Crystal record: EuMn6Sn4Ge2 (P6/mmm)

The starting structure is that of DyMn6Sn4Ge2 (P6/mmm), with Dy replaced by Eu.

VASP relaxed the atoms and the lattice in PBE+U, with PBE PAW potentials (Mn_pv, Ge_d, Sn_d, Eu), a 520 eV cutoff, Gaussian smearing of 0.1 eV, U = 6 eV on Eu f and 6×6×3 k-points along the computed cell's own vectors. The spins are collinear and spin–orbit coupling is left out, so no moment has an orbital part. An atom's moment is the part within a sphere round it, so the atoms' moments needn't add up to the cell's. In a test, such moments on V to Ni lay typically 0.2 to 0.4 μB from measured ordered moments. In a test, a search of spin orders like the one below ended with antiparallel spins for three in four known antiferromagnets, and with parallel ones for seven in eight ferromagnets.

Computing times, on virtual CPUs of a shared Intel Xeon server
Method | k-points | Work | Runs | Total CPU time
PBE+U (VASP) | 6×6×3 | 1 cell of 13 atoms, relaxed | 4 | 5.6 h
A total includes any relaxation, mostly from another method's geometry, and further runs for band edges, spin states, other properties or references, whose cells and meshes can differ.

The PBE+U formation energy is against the pure elements, each relaxed by the same method, and has no fitted corrections. In a test on known compounds, such values lay typically 0.05 eV per atom from measured enthalpies, and over 0.18 in one case of ten. It doesn't show whether the crystal is stable against other compounds.

Net spin moment of the 13-atom cell: PBE+U gives 6.63 μB
Formation energy: PBE+U gives −0.120 eV/atom
Volume: PBE+U gives 17.09 Å³ per atom

In PBE+U the state given has antiparallel spins that don't cancel, and no gap or one of under 0.1 eV. Its spins started with sizes of 4 μB on Mn and 7 μB on Eu. The crystal was first relaxed from a start with the spin of Eu opposed to those of the 3d metals, and one other pattern of signs was then tried at that geometry. The first state is the one given. The other had antiparallel spins that don't cancel, with a net moment of 3.38 μB for this cell, and lay 95 meV per atom of Eu or Mn above it. An order that wasn't tried may lie lower. The relaxation kept the symmetry of the atoms and their starting spins. Any distortions of under 0.02 Å were then averaged out.

The crystal is hexagonal, P6/mmm (No. 191), with a = 5.405 Å, c = 8.783 Å. These and the sites are of the conventional cell, and the computed one has 13 atoms.

Element | Site | Position | Spin moment in PBE+U (μB)
Mn | 6i | 0, 1/2, 0.2340 | 2.42
Ge | 2c | 1/3, 2/3, 0 | −0.15
Sn | 2d | 1/3, 2/3, 1/2 | −0.12
Sn | 2e | 0, 0, 0.3355 | −0.13
Eu | 1a | 0, 0, 0 | −6.74